Relaxed structures: Pb5CdSe3Te3

One point defect at a time was put into Pb5CdSe3Te3: Cd-on-Te antisite (next to 6 Pb); Pb vacancy (next to 5 Se and 1 Te); Pb vacancy (next to 1 Se and 5 Te). The perfect cell has 24 atoms. Its lattice was held, and the atoms relaxed.

A neutral Cd-on-Te antisite (next to 6 Pb) in Pb5CdSe3Te3 (P1), 24-atom cell, relaxed in PBEsol (our DFT code):
24
Lattice="-0.0015 -8.7563 0.0012 2.5452 4.3796 -7.1552 8.8542 2.1896 7.1359" pbc="T T T"
Pb 3.932 -2.171 -5.393
Pb 3.904 2.171 -5.361
Se 4.93 -4.372 -3.583
Se 5.075 0.004 -3.519
Te 1.378 -2.186 -3.408
Te 1.522 2.183 -3.32
Pb 6.218 -2.25 -1.907
Pb 6.238 2.278 -1.892
Cd 2.744 -4.357 -1.672
Cd 2.714 -0.033 -1.64
Se 3.784 -2.208 -0.148
Se 3.774 2.196 -0.122
Cd 7.58 -4.377 0.068
Te 7.592 -0.011 0.064
Pb 4.913 -4.368 1.813
Pb 4.962 0.019 1.787
Pb 8.92 -2.291 1.879
Pb 8.923 2.259 1.867
Se 6.205 -2.175 3.473
Se 6.234 2.175 3.459
Pb 7.461 -4.373 5.2
Pb 7.46 0.015 5.207
Te 8.889 -2.187 7.03
Te 8.876 2.191 7.058

A neutral Cd-on-Te antisite (next to 6 Pb) in Pb5CdSe3Te3 (P1), 24-atom cell, relaxed in r2SCAN (VASP):
24
Lattice="-0.0004 -8.8618 -0.0001 2.5797 4.4309 -7.2667 8.9723 2.2159 7.2468" pbc="T T T"
Pb 4.018 -2.18 -5.516
Pb 3.963 2.18 -5.421
Se 5.229 -0.03 -3.712
Se 4.998 -4.421 -3.642
Te 1.459 -2.147 -3.43
Te 1.542 2.206 -3.371
Pb 6.285 -2.332 -1.971
Pb 6.321 2.386 -1.942
Cd 2.769 -4.4 -1.73
Cd 2.648 -0.045 -1.574
Se 3.834 -2.259 -0.167
Se 3.793 2.149 -0.157
Te 11.481 6.622 -0.057
Cd 7.706 -4.409 0.018
Te 7.697 -0.021 0.076
Pb 5.073 0.039 1.787
Pb 5.022 -4.379 1.915
Pb 8.987 -2.371 1.949
Pb 9.028 2.319 1.899
Se 6.314 2.193 3.518
Se 6.233 -2.217 3.553
Pb 7.671 0.037 5.231
Pb 7.566 -4.43 5.342
Te 8.984 -2.206 7.166

A neutral Cd-on-Te antisite (next to 6 Pb) in Pb5CdSe3Te3 (P1), 24-atom cell, relaxed in LDA (CP2K):
24
Lattice="0.0006 -8.6533 -0.0005 2.5153 4.326 -7.0494 8.7352 2.1632 7.0253" pbc="T T T"
Pb 3.896 -2.145 -5.312
Pb 3.857 2.143 -5.28
Se 4.888 -4.325 -3.544
Se 5.028 0.003 -3.481
Te 1.345 -2.168 -3.379
Te 1.483 2.158 -3.298
Pb 6.152 -2.231 -1.874
Pb 6.176 2.258 -1.863
Cd 2.709 -4.302 -1.655
Cd 2.69 -0.038 -1.631
Se 3.753 -2.189 -0.122
Se 3.733 2.167 -0.102
Cd 7.475 -4.331 0.048
Te 7.484 -0.012 0.051
Pb 4.881 -4.31 1.781
Pb 8.786 -2.274 1.816
Pb 4.898 0.026 1.767
Pb 8.785 2.237 1.817
Se 6.117 -2.149 3.434
Se 6.15 2.143 3.425
Pb 7.355 -4.32 5.122
Pb 7.352 0.017 5.134
Te 8.757 -2.165 6.939
Te 8.747 2.166 6.962

A neutral Pb vacancy (next to 5 Se and 1 Te) in Pb5CdSe3Te3 (P1), 24-atom cell, relaxed in PBEsol (our DFT code):
23
Lattice="-0.0015 -8.7563 0.0012 2.5452 4.3796 -7.1552 8.8542 2.1896 7.1359" pbc="T T T"
Pb 3.933 -2.173 -5.373
Pb 3.951 2.169 -5.426
Se 4.973 -4.376 -3.514
Se 4.953 0.008 -3.511
Te 1.443 -2.216 -3.377
Te 1.453 2.229 -3.427
Pb 6.233 -2.18 -1.894
Pb 6.225 2.172 -1.924
Cd 2.839 -0.016 -1.687
Cd 2.78 -4.364 -1.553
Se 3.771 -2.117 -0.197
Se 3.721 2.125 -0.222
Te 0.096 -4.423 -0.081
Te 0.062 0.046 -0.083
Te 7.567 0.023 0.013
Te 7.45 -4.392 0.1
Pb 4.966 0.005 1.8
Pb 8.907 -2.207 1.865
Pb 8.886 2.196 1.932
Se 6.259 -2.093 3.51
Se 6.305 2.1 3.522
Pb 7.461 -4.371 5.122
Pb 7.342 -0.011 5.258

A neutral Pb vacancy (next to 5 Se and 1 Te) in Pb5CdSe3Te3 (P1), 24-atom cell, relaxed in r2SCAN (VASP):
23
Lattice="-0.0004 -8.8618 -0.0001 2.5797 4.4309 -7.2667 8.9723 2.2159 7.2468" pbc="T T T"
Pb 3.979 2.184 -5.481
Pb 3.977 -2.199 -5.437
Se 5.092 -4.434 -3.607
Te 1.447 2.277 -3.569
Te 1.478 -2.276 -3.532
Se 4.923 0.014 -3.522
Pb 6.23 -2.2 -1.883
Pb 6.2 2.195 -1.905
Cd 2.781 -4.408 -1.551
Cd 2.831 -0.005 -1.618
Se 3.84 -2.167 -0.209
Se 3.812 2.202 -0.247
Te 0.137 -4.485 -0.089
Te 0.148 0.053 -0.135
Te 7.601 -4.455 0.019
Te 7.675 0.028 -0.044
Pb 8.932 -2.225 1.921
Pb 5.08 -0.007 1.887
Pb 8.948 2.218 1.972
Se 6.432 -2.089 3.553
Se 6.457 2.092 3.582
Pb 7.59 -4.443 5.241
Pb 7.491 -0.013 5.35

A neutral Pb vacancy (next to 5 Se and 1 Te) in Pb5CdSe3Te3 (P1), 24-atom cell, relaxed in LDA (CP2K):
23
Lattice="0.0006 -8.6533 -0.0005 2.5153 4.326 -7.0494 8.7352 2.1632 7.0253" pbc="T T T"
Pb 3.915 2.143 -5.351
Pb 3.874 -2.154 -5.305
Se 4.919 -4.328 -3.467
Se 4.948 0.013 -3.492
Te 1.419 2.194 -3.383
Te 1.407 -2.179 -3.328
Pb 6.166 -2.155 -1.885
Pb 6.169 2.141 -1.91
Cd 2.842 -0.016 -1.694
Cd 2.751 -4.318 -1.544
Se 3.736 -2.087 -0.168
Se 3.681 2.092 -0.19
Te 0.08 -4.361 -0.056
Te 0.041 0.043 -0.056
Te 7.456 0.016 0.011
Te 7.325 -4.33 0.104
Pb 8.82 -2.185 1.81
Pb 4.897 0.003 1.764
Pb 8.765 2.166 1.884
Se 6.155 -2.072 3.472
Se 6.212 2.079 3.486
Pb 7.366 -4.321 5.052
Pb 7.198 -0.018 5.172

A neutral Pb vacancy (next to 1 Se and 5 Te) in Pb5CdSe3Te3 (P1), 24-atom cell, relaxed in PBEsol (our DFT code):
23
Lattice="-0.0015 -8.7563 0.0012 2.5452 4.3796 -7.1552 8.8542 2.1896 7.1359" pbc="T T T"
Pb 3.883 -2.252 -5.358
Pb 3.9 2.217 -5.381
Te 1.361 -6.357 -3.561
Se 4.967 -4.406 -3.464
Te 1.417 -2.282 -3.421
Se 4.946 0.03 -3.41
Cd 2.481 0.122 -2.147
Pb 6.215 -2.192 -1.851
Cd 2.737 -4.396 -1.669
Pb 6.379 2.174 -1.682
Te 0.338 0.013 -0.231
Te 0.09 -4.412 -0.065
Se 3.815 -2.287 -0.065
Se 3.741 -6.474 -0.034
Te 7.612 -4.274 0.147
Te 7.618 -0.127 0.126
Pb 4.909 -4.356 1.723
Pb 4.963 -0.063 1.793
Pb 8.89 2.183 1.864
Se 6.278 2.134 3.501
Se 6.128 -2.167 3.603
Pb 7.499 -4.381 5.181
Pb 7.45 -0.024 5.187

A neutral Pb vacancy (next to 1 Se and 5 Te) in Pb5CdSe3Te3 (P1), 24-atom cell, relaxed in r2SCAN (VASP):
23
Lattice="-0.0004 -8.8618 -0.0001 2.5797 4.4309 -7.2667 8.9723 2.2159 7.2468" pbc="T T T"
Pb 3.95 -2.27 -5.48
Pb 3.932 2.257 -5.44
Te 1.406 -6.517 -3.579
Te 1.414 -2.386 -3.565
Se 5.024 -4.424 -3.52
Se 4.996 0.012 -3.428
Cd 2.466 -0.017 -2.239
Pb 6.249 -2.198 -1.86
Cd 2.751 -4.446 -1.7
Pb 6.419 2.224 -1.748
Te 0.373 0.012 -0.206
Se 3.818 -6.469 0.026
Te 0.111 -4.447 -0.049
Se 3.894 -2.323 -0.044
Te 7.72 -4.359 0.102
Te 7.68 -0.07 0.076
Pb 5.028 -4.391 1.721
Pb 5.068 -0.062 1.846
Pb 8.962 2.22 1.882
Se 6.411 2.157 3.577
Se 6.203 -2.145 3.714
Pb 7.576 -0.02 5.239
Pb 7.625 -4.432 5.297

A neutral Pb vacancy (next to 1 Se and 5 Te) in Pb5CdSe3Te3 (P1), 24-atom cell, relaxed in LDA (CP2K):
23
Lattice="0.0006 -8.6533 -0.0005 2.5153 4.326 -7.0494 8.7352 2.1632 7.0253" pbc="T T T"
Pb 3.853 -2.216 -5.287
Pb 3.846 2.195 -5.297
Te 1.352 -6.327 -3.506
Se 4.923 -4.348 -3.419
Te 1.377 -2.29 -3.435
Se 4.9 0.025 -3.351
Cd 2.429 0.046 -2.072
Pb 6.128 -2.154 -1.844
Cd 2.692 -4.343 -1.659
Pb 6.315 2.149 -1.675
Te 0.286 0.013 -0.167
Se 3.777 -2.24 -0.063
Se 3.723 -6.397 -0.014
Te 0.084 -4.349 -0.047
Te 7.521 -4.229 0.125
Te 7.518 -0.121 0.112
Pb 4.849 -4.299 1.676
Pb 4.9 -0.043 1.756
Pb 8.759 2.163 1.824
Se 6.201 2.121 3.457
Se 6.061 -2.135 3.558
Pb 7.398 -4.32 5.098
Pb 7.353 -0.019 5.085
